Crystal record: BaSnGe2 (Cmcm)

BaSnGe2 was derived from BaSn3 (P63/mmc) by replacing 66.7% of the Sn by Ge in an ordered pattern.

We optimised the atoms and lattice with plane-wave LDA in our DFT code, keeping the symmetry. For comparison we relaxed it with the machine-learned potential PET-OMAD-S.

Computing times, on virtual CPUs of a shared Intel Xeon (Granite Rapids) server
Method | k-points | One run
LDA (our DFT code) | 6×6×7 | 52 s on 1 CPU
r2SCAN (VASP) | 6×6×7 | not given
PET-OMAD-S | n/a | under 1 s on 1 CPU
One run is the wall time to compute the 8-atom cell from scratch, at fixed geometry with those k-points, plus any analysis of its bands, orbitals and charges, which differs between methods.

The density of states is a broadened average over interpolated bands, and can be 20% or more from the value at the Fermi level itself.

Formation energy (eV/atom): LDA gives −0.453, PET-OMAD-S gives −0.421
Volume per atom (Å³): LDA gives 25.98, PET-OMAD-S gives 26.71
Bulk modulus (GPa): PET-OMAD-S gives 36
Density of states within 0.4 eV of E_F (states/eV per atom): LDA gives 0.36

It has no band gap in LDA, and the states at the Fermi level are mainly Ge p and Sn p.

At 0 K, PET-OMAD-S finds no imaginary vibration in a supercell of 64 atoms. Its LDA energy of mixing from BaSn3 and BaGe3 in the P63/mmc structure is +31 meV/atom.

The crystal is orthorhombic (Cmcm). Its primitive cell in extended XYZ format, in Å:
8
Lattice="6.7356 -0.1036 0 -3.4575 5.9886 0 0 0 5.1994" pbc="T T T"
Sn 1.444 0.834 1.3
Sn 1.834 5.051 3.9
Ge 0.036 1.512 3.9
Ge -2.13 5.264 3.9
Ge 5.408 0.621 1.3
Ge 3.242 4.373 1.3
Ba -0.182 3.887 1.3
Ba 3.46 1.998 3.9